Relaxed structures: CoNiSi2

Films of CoNiSi2 with (010) faces were cut to different thicknesses. Each has the bulk's composition, and bare surfaces. Indices refer to the conventional cell of the ordered crystal (Pmn21). The in-plane lattice was held at the bulk's, and all atoms relaxed.

The (010) surface of CoNiSi2 (Pmn21), 5.2 Å film, relaxed in PBEsol (VASP):
8
Lattice="5.7296 0 0 0 3.1242 0 0 0 17.4542" pbc="T T F"
Si 2.46 0.781 6.569
Ni 4.601 0.781 7.389
Co 1.103 2.343 7.459
Si 3.294 2.343 8.387
Si 0.43 0.781 9.068
Co 3.968 0.781 9.995
Ni 1.736 2.343 10.065
Si 5.325 2.343 10.885

The (010) surface of CoNiSi2 (Pmn21), 10.3 Å film, relaxed in PBEsol (VASP):
16
Lattice="5.7296 0 0 0 3.1242 0 0 0 22.6178" pbc="T T F"
Si 2.453 0.781 6.579
Ni 4.605 0.781 7.366
Co 1.105 2.343 7.483
Si 3.316 2.343 8.357
Si 0.392 0.781 9.033
Co 3.964 0.781 9.999
Ni 1.773 2.343 10.036
Si 5.31 2.343 10.945
Si 2.446 0.781 11.673
Ni 4.638 0.781 12.582
Co 1.099 2.343 12.619
Si 3.256 2.343 13.585
Si 0.452 0.781 14.261
Co 3.97 0.781 15.134
Ni 1.74 2.343 15.252
Si 5.318 2.343 16.039

The (010) surface of CoNiSi2 (Pmn21), 15.5 Å film, relaxed in PBEsol (VASP):
24
Lattice="5.7296 0 0 0 3.1242 0 0 0 27.7814" pbc="T T F"
Si 2.449 0.781 6.582
Ni 4.6 0.781 7.365
Co 1.102 2.343 7.475
Si 3.316 2.343 8.353
Si 0.395 0.781 9.017
Co 3.969 0.781 10.002
Ni 1.774 2.343 10.035
Si 5.318 2.343 10.934
Si 2.439 0.781 11.654
Ni 4.631 0.781 12.563
Co 1.108 2.343 12.631
Si 3.275 2.343 13.559
Si 0.411 0.781 14.223
Co 3.973 0.781 15.151
Ni 1.767 2.343 15.219
Si 5.304 2.343 16.127
Si 2.454 0.781 16.847
Ni 4.639 0.781 17.746
Co 1.104 2.343 17.78
Si 3.26 2.343 18.765
Si 0.451 0.781 19.428
Co 3.967 0.781 20.306
Ni 1.735 2.343 20.416
Si 5.314 2.343 21.2
